Computed properties of MgSnGeO5 (Amm2)

The starting structure is that of MgSn2O5 (Cmcm), with half of the Sn replaced by Ge in one ordered arrangement.

Method
r2SCAN: meta-GGA DFT (our DFT code), gave the structure
HSE06@PBE: hybrid DFT (GPAW), at the r2SCAN geometry
PBE: plane-wave DFT (our DFT code), relaxed for itself
SevenNet-0: machine-learned potential, relaxed for itself

Computing times, on virtual CPUs of a shared Intel Xeon (Granite Rapids) server
Method | k-points | One run
r2SCAN (our DFT code) | 3×7×7 | 2.8 min on 2 CPUs
r2SCAN (VASP) | 3×7×7 | not given
PBE (our DFT code) | 3×7×7 | 2.8 min on 1 CPU
TASK (GPAW) | 3×7×7 | not given
HSE06@PBE (GPAW) | 2×4×4 | not given
SevenNet-0 | n/a | under 1 s on 1 CPU
One run is the wall time to compute the 16-atom cell from scratch, at fixed geometry with those k-points, plus any analysis of its bands, orbitals and charges, which differs between methods.

Structure
Orthorhombic, Amm2 (No. 38), with a = 9.958 Å, b = 3.800 Å, c = 9.980 Å
O 2b (1/2, 0, 0.781), 2a (0, 0, 0.217), 4c (0.296, 0, 0.302), 4c (0.181, 0, 0.684), 4c (0.128, 0, 0.960), 4c (0.355, 0, 0.059)
Mg 2a (0, 0, 0.808), 2b (1/2, 0, 0.188)
Ge 4c (0.178, 0, 0.133)
Sn 4c (0.308, 0, 0.866)

Mg has 6 O at 1.94 to 2.32 Å; Sn has 6 O at 1.99 to 2.21 Å; Ge has 6 O at 1.80 to 2.06 Å.

Properties
Property | r2SCAN | HSE06@PBE | PBE | SevenNet-0
Band gap (eV) | 2.63 | 3.61 | 1.75 | n/a
Formation energy (eV/atom) | −2.043 | n/a | −1.826 | −1.899
Volume per atom (Å³) | 11.80 | n/a | 12.30 | 12.32
Bulk modulus (GPa) | n/a | n/a | n/a | 144
Harmonic-mean electron mass (m_e) | 0.304 | n/a | 0.272 | n/a

In r2SCAN the gap is indirect; the valence edge is mainly O p; the conduction edge is mainly O s, Ge s and Sn s.

Stability
At 0 K, PBE finds no imaginary vibration at the zone centre.